Relaxed structures: RuTiTaO6

Biaxial strain was applied to RuTiTaO6 in the (001) plane. Positive strain is tensile. The atoms and the rest of the lattice relaxed, so that the only stress is the imposed one.

RuTiTaO6 (P42nm), -0.5% biaxial strain in the (001) plane, spin-polarized, relaxed in r2SCAN (VASP):
{"group": "P4_2nm", "cell": {"a": 4.699, "c": 8.956}, "sites": [["O", "4c", 0.1934, 0.1934, 0.169], ["O", "4c", 0.2016, 0.2016, 0.8408], ["O", "4c", 0.2078, 0.2078, 0.4989], ["Ru", "2a", 0, 0, 0.6684], ["Ta", "2a", 0, 0, 0.3425], ["Ti", "2a", 0, 0, 0.9987]]}

RuTiTaO6 (P42nm), -0.5% biaxial strain in the (001) plane, spin-polarized, relaxed in PBEsol (VASP):
{"group": "P4_2nm", "cell": {"a": 4.71, "c": 8.765}, "sites": [["O", "4c", 0.1964, 0.1964, 0.1692], ["O", "4c", 0.2022, 0.2022, 0.8377], ["O", "4c", 0.2099, 0.2099, 0.5024], ["Ru", "2a", 0, 0, 0.6674], ["Ta", "2a", 0, 0, 0.3439], ["Ti", "2a", 0, 0, 0.9971]]}

RuTiTaO6 (P42nm), -1% biaxial strain in the (001) plane, spin-polarized, relaxed in r2SCAN (VASP):
{"group": "P4_2nm", "cell": {"a": 4.676, "c": 9.005}, "sites": [["O", "4c", 0.1931, 0.1931, 0.1689], ["O", "4c", 0.2008, 0.2008, 0.8408], ["O", "4c", 0.2072, 0.2072, 0.4987], ["Ru", "2a", 0, 0, 0.6683], ["Ta", "2a", 0, 0, 0.3421], ["Ti", "2a", 0, 0, 0.9996]]}

RuTiTaO6 (P42nm), -1% biaxial strain in the (001) plane, spin-polarized, relaxed in PBEsol (VASP):
{"group": "P4_2nm", "cell": {"a": 4.686, "c": 8.813}, "sites": [["O", "4c", 0.1961, 0.1961, 0.169], ["O", "4c", 0.2014, 0.2014, 0.8377], ["O", "4c", 0.2094, 0.2094, 0.5022], ["Ru", "2a", 0, 0, 0.6673], ["Ta", "2a", 0, 0, 0.3436], ["Ti", "2a", 0, 0, 0.9981]]}

RuTiTaO6 (P42nm), -1.5% biaxial strain in the (001) plane, spin-polarized, relaxed in r2SCAN (VASP):
{"group": "P4_2nm", "cell": {"a": 4.652, "c": 9.057}, "sites": [["O", "4c", 0.1929, 0.1929, 0.1689], ["O", "4c", 0.2, 0.2, 0.8408], ["O", "4c", 0.2065, 0.2065, 0.4985], ["Ru", "2a", 0, 0, 0.6684], ["Ta", "2a", 0, 0, 0.3417], ["Ti", "2a", 0, 0, 0.0004]]}

RuTiTaO6 (P42nm), -1.5% biaxial strain in the (001) plane, spin-polarized, relaxed in PBEsol (VASP):
{"group": "P4_2nm", "cell": {"a": 4.663, "c": 8.865}, "sites": [["O", "4c", 0.1958, 0.1958, 0.169], ["O", "4c", 0.2004, 0.2004, 0.8378], ["O", "4c", 0.2087, 0.2087, 0.502], ["Ru", "2a", 0, 0, 0.6672], ["Ta", "2a", 0, 0, 0.3432], ["Ti", "2a", 0, 0, 0.999]]}

RuTiTaO6 (P42nm), -1.5% biaxial strain in the (001) plane, other dimensions held, spin-polarized, relaxed in r2SCAN (VASP):
{"group": "P4_2nm", "cell": {"a": 4.652, "c": 8.907}, "sites": [["O", "4c", 0.194, 0.194, 0.1686], ["O", "4c", 0.2013, 0.2013, 0.8401], ["O", "4c", 0.2087, 0.2087, 0.4995], ["Ru", "2a", 0, 0, 0.6679], ["Ta", "2a", 0, 0, 0.3429], ["Ti", "2a", 0, 0, 0.9996]]}

RuTiTaO6 (P42nm), -1.5% biaxial strain in the (001) plane, other dimensions held, spin-polarized, relaxed in PBEsol (VASP):
{"group": "P4_2nm", "cell": {"a": 4.663, "c": 8.72}, "sites": [["O", "4c", 0.1969, 0.1969, 0.1687], ["O", "4c", 0.2019, 0.2019, 0.837], ["O", "4c", 0.211, 0.211, 0.503], ["Ru", "2a", 0, 0, 0.6668], ["Ta", "2a", 0, 0, 0.3445], ["Ti", "2a", 0, 0, 0.9982]]}
